Relaxed structures: Hf3Te2

In Hf3Te2, one Hf atom in 15 (13-fold site) was replaced by Na, Mo or Ta. All runs used one cell of 25 atoms, in which the atoms and the lattice relaxed.

Na substituting for Hf (13-fold site) in Hf3Te2 (I4/mmm), 1 in 15, relaxed in r2SCAN+D3(BJ):
{"group": "I4", "cell": {"a": 8.314, "c": 18.16}, "sites": [["Hf", "2a", 0, 0, 0.1924], ["Hf", "2a", 0, 0, 0.6], ["Hf", "8c", 0.1006, 0.326, 0.1006], ["Hf", "8c", 0.1043, 0.2967, 0.505], ["Hf", "8c", 0.1056, 0.2977, 0.6935], ["Na", "2a", 0, 0, 0.0038], ["Te", "2a", 0, 0, 0.434], ["Te", "2a", 0, 0, 0.767], ["Te", "8c", 0.0982, 0.3005, 0.2661], ["Te", "8c", 0.1017, 0.3102, 0.9355]]}

Na substituting for Hf (13-fold site) in Hf3Te2 (I4/mmm), 1 in 15, relaxed in rVV10:
{"group": "I4", "cell": {"a": 8.404, "c": 18.436}, "sites": [["Hf", "2a", 0, 0, 0.1905], ["Hf", "2a", 0, 0, 0.5999], ["Hf", "8c", 0.1008, 0.3248, 0.1007], ["Hf", "8c", 0.1046, 0.2967, 0.5067], ["Hf", "8c", 0.106, 0.2977, 0.6919], ["Na", "2a", 0, 0, 0.0058], ["Te", "2a", 0, 0, 0.4335], ["Te", "2a", 0, 0, 0.7675], ["Te", "8c", 0.098, 0.3007, 0.2666], ["Te", "8c", 0.1017, 0.3101, 0.9349]]}

Na substituting for Hf (13-fold site) in Hf3Te2 (I4/mmm), 1 in 15, relaxed in r2SCAN+rVV10:
{"group": "I4", "cell": {"a": 8.321, "c": 18.217}, "sites": [["Hf", "2a", 0, 0, 0.192], ["Hf", "2a", 0, 0, 0.6], ["Hf", "8c", 0.1007, 0.3266, 0.1007], ["Hf", "8c", 0.1045, 0.2966, 0.5053], ["Hf", "8c", 0.1057, 0.2977, 0.6933], ["Na", "2a", 0, 0, 0.0038], ["Te", "2a", 0, 0, 0.4344], ["Te", "2a", 0, 0, 0.7666], ["Te", "8c", 0.0982, 0.3005, 0.2657], ["Te", "8c", 0.1017, 0.3105, 0.9358]]}

Na substituting for Hf (13-fold site) in Hf3Te2 (I4/mmm), 1 in 15, relaxed in HSE06+D3(BJ):
{"group": "I4", "cell": {"a": 8.213, "c": 17.22}, "sites": [["Hf", "2a", 0, 0, 0.3997], ["Hf", "2a", 0, 0, 0.9974], ["Hf", "8c", 0.1006, 0.3265, 0.9005], ["Hf", "8c", 0.1034, 0.297, 0.2983], ["Hf", "8c", 0.105, 0.2979, 0.4997], ["Na", "2a", 0, 0, 0.8026], ["Te", "2a", 0, 0, 0.2248], ["Te", "2a", 0, 0, 0.5752], ["Te", "8c", 0.0984, 0.3003, 0.074], ["Te", "8c", 0.1003, 0.3066, 0.7275]]}

Mo substituting for Hf (13-fold site) in Hf3Te2 (I4/mmm), 1 in 15, relaxed in r2SCAN+D3(BJ):
{"group": "I4", "cell": {"a": 8.176, "c": 18.175}, "sites": [["Hf", "2a", 0, 0, 0.1967], ["Hf", "2a", 0, 0, 0.599], ["Hf", "8c", 0.0971, 0.3012, 0.506], ["Hf", "8c", 0.0986, 0.2895, 0.0995], ["Hf", "8c", 0.0987, 0.3005, 0.692], ["Mo", "2a", 0, 0, 0.013], ["Te", "2a", 0, 0, 0.4324], ["Te", "2a", 0, 0, 0.7652], ["Te", "8c", 0.0971, 0.2891, 0.9347], ["Te", "8c", 0.1003, 0.3009, 0.2662]]}

Mo substituting for Hf (13-fold site) in Hf3Te2 (I4/mmm), 1 in 15, relaxed in rVV10:
{"group": "I4", "cell": {"a": 8.271, "c": 18.499}, "sites": [["Hf", "2a", 0, 0, 0.195], ["Hf", "2a", 0, 0, 0.599], ["Hf", "8c", 0.0974, 0.3012, 0.5079], ["Hf", "8c", 0.0984, 0.3008, 0.6903], ["Hf", "8c", 0.0986, 0.2898, 0.0994], ["Mo", "2a", 0, 0, 0.0143], ["Te", "2a", 0, 0, 0.4323], ["Te", "2a", 0, 0, 0.7654], ["Te", "8c", 0.097, 0.2892, 0.9345], ["Te", "8c", 0.1005, 0.3007, 0.2663]]}

Mo substituting for Hf (13-fold site) in Hf3Te2 (I4/mmm), 1 in 15, relaxed in r2SCAN+rVV10:
{"group": "I4", "cell": {"a": 8.183, "c": 18.233}, "sites": [["Hf", "2a", 0, 0, 0.1964], ["Hf", "2a", 0, 0, 0.599], ["Hf", "8c", 0.0971, 0.3013, 0.5064], ["Hf", "8c", 0.0986, 0.3006, 0.6917], ["Hf", "8c", 0.0986, 0.2894, 0.0995], ["Mo", "2a", 0, 0, 0.0132], ["Te", "2a", 0, 0, 0.4328], ["Te", "2a", 0, 0, 0.7648], ["Te", "8c", 0.0971, 0.289, 0.9351], ["Te", "8c", 0.1003, 0.3009, 0.2658]]}

Mo substituting for Hf (13-fold site) in Hf3Te2 (I4/mmm), 1 in 15, relaxed in HSE06+D3(BJ):
{"group": "I4", "cell": {"a": 8.077, "c": 17.213}, "sites": [["Hf", "2a", 0, 0, 0.2028], ["Hf", "2a", 0, 0, 0.5989], ["Hf", "8c", 0.0964, 0.3021, 0.4993], ["Hf", "8c", 0.0991, 0.3006, 0.6984], ["Hf", "8c", 0.0993, 0.2891, 0.0994], ["Mo", "2a", 0, 0, 0.007], ["Te", "2a", 0, 0, 0.4247], ["Te", "2a", 0, 0, 0.7724], ["Te", "8c", 0.0975, 0.2879, 0.9267], ["Te", "8c", 0.0994, 0.3012, 0.2747]]}

Ta substituting for Hf (13-fold site) in Hf3Te2 (I4/mmm), 1 in 15, relaxed in r2SCAN+D3(BJ):
{"group": "I4", "cell": {"a": 8.197, "c": 18.18}, "sites": [["Hf", "2a", 0, 0, 0.3996], ["Hf", "2a", 0, 0, 0.9945], ["Hf", "8c", 0.0983, 0.3012, 0.3066], ["Hf", "8c", 0.0988, 0.3006, 0.4929], ["Hf", "8c", 0.0999, 0.2931, 0.8996], ["Ta", "2a", 0, 0, 0.8098], ["Te", "2a", 0, 0, 0.2335], ["Te", "2a", 0, 0, 0.5654], ["Te", "8c", 0.0981, 0.2929, 0.7342], ["Te", "8c", 0.1002, 0.3, 0.066]]}

Ta substituting for Hf (13-fold site) in Hf3Te2 (I4/mmm), 1 in 15, relaxed in rVV10:
{"group": "I4", "cell": {"a": 8.292, "c": 18.497}, "sites": [["Hf", "2a", 0, 0, 0.1924], ["Hf", "2a", 0, 0, 0.5996], ["Hf", "8c", 0.0986, 0.3011, 0.5083], ["Hf", "8c", 0.0988, 0.3006, 0.6913], ["Hf", "8c", 0.0998, 0.2942, 0.0996], ["Ta", "2a", 0, 0, 0.0117], ["Te", "2a", 0, 0, 0.4332], ["Te", "2a", 0, 0, 0.7658], ["Te", "8c", 0.098, 0.293, 0.934], ["Te", "8c", 0.1002, 0.2998, 0.2662]]}

Ta substituting for Hf (13-fold site) in Hf3Te2 (I4/mmm), 1 in 15, relaxed in r2SCAN+rVV10:
{"group": "I4", "cell": {"a": 8.203, "c": 18.237}, "sites": [["Hf", "2a", 0, 0, 0.1942], ["Hf", "2a", 0, 0, 0.5996], ["Hf", "8c", 0.0983, 0.3012, 0.5068], ["Hf", "8c", 0.0988, 0.3007, 0.6927], ["Hf", "8c", 0.1001, 0.2932, 0.0996], ["Ta", "2a", 0, 0, 0.0101], ["Te", "2a", 0, 0, 0.4338], ["Te", "2a", 0, 0, 0.765], ["Te", "8c", 0.0981, 0.2928, 0.9346], ["Te", "8c", 0.1002, 0.3, 0.2657]]}

Ta substituting for Hf (13-fold site) in Hf3Te2 (I4/mmm), 1 in 15, relaxed in HSE06+D3(BJ):
{"group": "I4", "cell": {"a": 8.099, "c": 17.231}, "sites": [["Hf", "2a", 0, 0, 0.2007], ["Hf", "2a", 0, 0, 0.5995], ["Hf", "8c", 0.098, 0.3016, 0.5001], ["Hf", "8c", 0.099, 0.3008, 0.6992], ["Hf", "8c", 0.1007, 0.2926, 0.0997], ["Ta", "2a", 0, 0, 0.0036], ["Te", "2a", 0, 0, 0.4258], ["Te", "2a", 0, 0, 0.7726], ["Te", "8c", 0.0985, 0.2928, 0.9261], ["Te", "8c", 0.0998, 0.3001, 0.2744]]}
